Relaxed structures: PbBr2

A uniaxial stress strained PbBr2 along [100]. Positive strain is tensile. The atoms and the rest of the lattice relaxed, so that the only stress is the imposed one.

PbBr2 (Pnma), relaxed in r2SCAN+rVV10 (VASP):
{"group": "Pnma", "cell": {"a": 7.493, "b": 4.44, "c": 12.883}, "sites": [["Br", "4c", 0.0858, 0.25, 0.1299], ["Br", "4c", 0.0879, 0.75, 0.3704], ["Pb", "4c", 0.2499, 0.75, 0.0004]]}

PbBr2 (Pnma), -2% uniaxial strain along [100], relaxed in rev-vdW-DF2 (Quantum ESPRESSO):
{"group": "Pnma", "cell": {"a": 7.389, "b": 4.494, "c": 12.992}, "sites": [["Br", "4c", 0.0898, 0.25, 0.1317], ["Br", "4c", 0.0912, 0.75, 0.3687], ["Pb", "4c", 0.2499, 0.75, 0.0005]]}

PbBr2 (Pnma), -2% uniaxial strain along [100], relaxed in r2SCAN+rVV10 (VASP):
{"group": "Pnma", "cell": {"a": 7.342, "b": 4.47, "c": 12.911}, "sites": [["Br", "4c", 0.0904, 0.25, 0.1309], ["Br", "4c", 0.0909, 0.75, 0.3693], ["Pb", "4c", 0.25, 0.75, 0.0002]]}

PbBr2 (Pnma), -1% uniaxial strain along [100], relaxed in rev-vdW-DF2 (Quantum ESPRESSO):
{"group": "Pnma", "cell": {"a": 7.464, "b": 4.478, "c": 12.994}, "sites": [["Br", "4c", 0.0878, 0.25, 0.1312], ["Br", "4c", 0.0892, 0.75, 0.3694], ["Pb", "4c", 0.2497, 0.75, 0.0005]]}

PbBr2 (Pnma), -1% uniaxial strain along [100], relaxed in r2SCAN+rVV10 (VASP):
{"group": "Pnma", "cell": {"a": 7.416, "b": 4.455, "c": 12.898}, "sites": [["Br", "4c", 0.0883, 0.25, 0.1304], ["Br", "4c", 0.0892, 0.75, 0.3698], ["Pb", "4c", 0.2499, 0.75, 0.0002]]}

PbBr2 (Pnma), +1% uniaxial strain along [100], relaxed in rev-vdW-DF2 (Quantum ESPRESSO):
{"group": "Pnma", "cell": {"a": 7.615, "b": 4.45, "c": 12.966}, "sites": [["Br", "4c", 0.0839, 0.25, 0.1301], ["Br", "4c", 0.086, 0.75, 0.3705], ["Pb", "4c", 0.2498, 0.75, 0.0007]]}

PbBr2 (Pnma), +1% uniaxial strain along [100], relaxed in r2SCAN+rVV10 (VASP):
{"group": "Pnma", "cell": {"a": 7.566, "b": 4.425, "c": 12.872}, "sites": [["Br", "4c", 0.0839, 0.25, 0.1295], ["Br", "4c", 0.0864, 0.75, 0.3711], ["Pb", "4c", 0.2499, 0.75, 0.0007]]}

PbBr2 (Pnma), +2% uniaxial strain along [100], relaxed in rev-vdW-DF2 (Quantum ESPRESSO):
{"group": "Pnma", "cell": {"a": 7.69, "b": 4.437, "c": 12.946}, "sites": [["Br", "4c", 0.083, 0.25, 0.1295], ["Br", "4c", 0.0838, 0.75, 0.3708], ["Pb", "4c", 0.2498, 0.75, 0.0002]]}

PbBr2 (Pnma), +2% uniaxial strain along [100], relaxed in r2SCAN+rVV10 (VASP):
{"group": "Pnma", "cell": {"a": 7.641, "b": 4.411, "c": 12.856}, "sites": [["Br", "4c", 0.0828, 0.25, 0.1288], ["Br", "4c", 0.0841, 0.75, 0.3715], ["Pb", "4c", 0.2499, 0.75, 0.0003]]}

PbBr2 (Pnma), +2% uniaxial strain along [100], other dimensions held, relaxed in rev-vdW-DF2 (Quantum ESPRESSO):
{"group": "Pnma", "cell": {"a": 7.69, "b": 4.464, "c": 12.973}, "sites": [["Br", "4c", 0.0836, 0.25, 0.1287], ["Br", "4c", 0.0846, 0.75, 0.3714], ["Pb", "4c", 0.25, 0.25, 0.5003]]}

PbBr2 (Pnma), +2% uniaxial strain along [100], other dimensions held, relaxed in r2SCAN+rVV10 (VASP):
{"group": "Pnma", "cell": {"a": 7.641, "b": 4.44, "c": 12.887}, "sites": [["Br", "4c", 0.0837, 0.25, 0.128], ["Br", "4c", 0.0847, 0.75, 0.3722], ["Pb", "4c", 0.2499, 0.75, 0.0003]]}
